Computed properties of Ge2Sb2Se2Te2S (Cm)

Ge2Sb2Se2Te2S was derived from Ge2Sb2Se2Te3 (Cm; itself made from Ge2Sb2Te5 by substitution) by replacing 33.3% of the Te by S in an ordered pattern.

Method
Structure relaxed by PBE in the program VASP. Relaxed separately: the machine-learned potential SevenNet-0.

Computing times, on virtual CPUs of a shared server
Method | k-points | One run
PBE (VASP) | 5×5×4 | 3.2 min on 2 CPUs
r2SCAN (VASP) | 5×5×4 | 3.9 min on 2 CPUs
HSEsol (VASP) | 3×3×2 | 4.9 min on 2 CPUs
SevenNet-0 | n/a | under 1 s on 1 CPU
One run is the wall time to compute the 9-atom cell from scratch, at fixed geometry with those k-points, plus any analysis of its bands, orbitals and charges, which differs between methods.

A machine-learned potential finds that this structure, once disturbed, distorts and gains at least 15 meV per atom. The formation energy's elemental references include the S8 molecule.

Properties
Property | PBE | SevenNet-0
Formation energy (eV/atom) | −0.120 | −0.155
Volume per atom (Å³) | 29.66 | 30.10

It has no band gap in PBE. Local-orbital LDA in the program SIESTA has no result, as its relaxation didn't settle in 14 steps.

Stability
At 0 K, SevenNet-0 finds it unstable, with imaginary vibration at the zone centre (down to 119i cm⁻¹).

Structure
{"space_group": "Cm (No. 8)", "abc_angstrom": [13.384, 5.909, 9.243], "angles": [90, 133.07, 90], "sites": [["Ge", "2a", 0.4949, 0, 0.98], ["Ge", "2a", 0.0508, 0, 0.3445], ["Se", "2a", 0.4241, 0, 0.6389], ["Se", "2a", 0.5871, 0, 0.4015], ["Sb", "2a", 0.6762, 0, 0.7863], ["Sb", "2a", 0.3192, 0, 0.224], ["S", "2a", 0.8139, 0, 0.1946], ["Te", "2a", 0.0081, 0, 0.0057], ["Te", "2a", 0.2256, 0, 0.8246]]}